Relaxed structures: Ba2CaOsO6

Biaxial strain was applied to Ba2CaOsO6 in the (111) plane. Positive strain is tensile. The atoms and the rest of the lattice relaxed, so that the only stress is the imposed one.

Ba2CaOsO6 (Fm-3m), spin-polarized, relaxed in PBEsol (VASP) (doubtful):
{"group": "Fm-3m", "cell": {"a": 8.344}, "sites": [["Ba", "8c", 0.25, 0.25, 0.25], ["Ca", "4b", 0, 0, 0.5], ["O", "24e", 0, 0, 0.2307], ["Os", "4a", 0, 0, 0]]}

Ba2CaOsO6 (Fm-3m), +0.75% biaxial strain in the (111) plane, spin-polarized, relaxed in PBEsol (VASP) (doubtful):
{"group": "R-3m", "cell": {"a": 5.945, "c": 14.358}, "sites": [["Ba", "6c", 0, 0, 0.2494], ["Ca", "3b", 0, 0, 0.5], ["O", "18h", 0.0271, 0.5135, 0.7439], ["Os", "3a", 0, 0, 0]]}

Ba2CaOsO6 (Fm-3m), +1.5% biaxial strain in the (111) plane, spin-polarized, relaxed in PBEsol (VASP) (doubtful):
{"group": "R-3m", "cell": {"a": 5.989, "c": 14.267}, "sites": [["Ba", "6c", 0, 0, 0.2489], ["Ca", "3b", 0, 0, 0.5], ["O", "18h", 0.0285, 0.5143, 0.7443], ["Os", "3a", 0, 0, 0]]}

Ba2CaOsO6 (Fm-3m), +2.25% biaxial strain in the (111) plane, spin-polarized, relaxed in PBEsol (VASP) (doubtful):
{"group": "R-3m", "cell": {"a": 6.033, "c": 14.18}, "sites": [["Ba", "6c", 0, 0, 0.2484], ["Ca", "3b", 0, 0, 0.5], ["O", "18h", 0.0299, 0.5149, 0.7447], ["Os", "3a", 0, 0, 0]]}

Ba2CaOsO6 (Fm-3m), +2.25% biaxial strain in the (111) plane, other dimensions held, spin-polarized, relaxed in PBEsol (VASP) (doubtful):
{"group": "R-3m", "cell": {"a": 6.033, "c": 14.453}, "sites": [["Ba", "6c", 0, 0, 0.2487], ["Ca", "3b", 0, 0, 0.5], ["O", "18h", 0.0297, 0.5149, 0.7438], ["Os", "3a", 0, 0, 0]]}
